Relaxed structures: SnC

The amount of B in SnC was varied, by putting it in place of one C atom (site 2 of 5) in cells of 40 and 10 atoms. In each cell the atoms and the lattice relaxed.

B substituting for C (site 2 of 5) in SnC (R3m), 5% B, spin-polarized, relaxed in PBE:
{"group": "R3m", "cell": {"a": 7.198, "c": 44.257}, "sites": [["B", "3a", 0, 0, 0.3996], ["C", "3a", 0, 0, 0.0001], ["C", "3a", 0, 0, 0.1331], ["C", "3a", 0, 0, 0.5993], ["C", "3a", 0, 0, 0.8672], ["C", "9b", 0.0001, 0.5, 0.6001], ["C", "9b", 0.0008, 0.5004, 0.8666], ["C", "9b", 0.0014, 0.5007, 0.4001], ["C", "9b", 0.1675, 0.335, 0.3325], ["C", "9b", 0.1681, 0.3362, 0.4672], ["Sn", "3a", 0, 0, 0.0831], ["Sn", "3a", 0, 0, 0.3493], ["Sn", "3a", 0, 0, 0.5496], ["Sn", "3a", 0, 0, 0.8176], ["Sn", "3a", 0, 0, 0.9501], ["Sn", "9b", 0.0004, 0.5002, 0.8167], ["Sn", "9b", 0.0013, 0.5007, 0.3499], ["Sn", "9b", 0.1667, 0.3335, 0.8835], ["Sn", "9b", 0.1673, 0.3347, 0.283], ["Sn", "9b", 0.1675, 0.335, 0.4174]]}

B substituting for C (site 2 of 5) in SnC (R3m), 20% B, spin-polarized, relaxed in PBE:
10
Lattice="1.8007 -3.1189 0 1.8007 3.1189 0 -1.8007 1.0396 15.023" pbc="T T T"
Sn 1.801 -1.04 0.681
B 1.801 -1.04 2.951
Sn 0 0 3.892
C 0 0 6.092
Sn 1.801 1.04 6.831
C 1.801 1.04 9.034
Sn 0 2.079 9.777
C 0 2.079 11.976
Sn 1.801 1.04 12.729
C 1.801 1.04 14.908
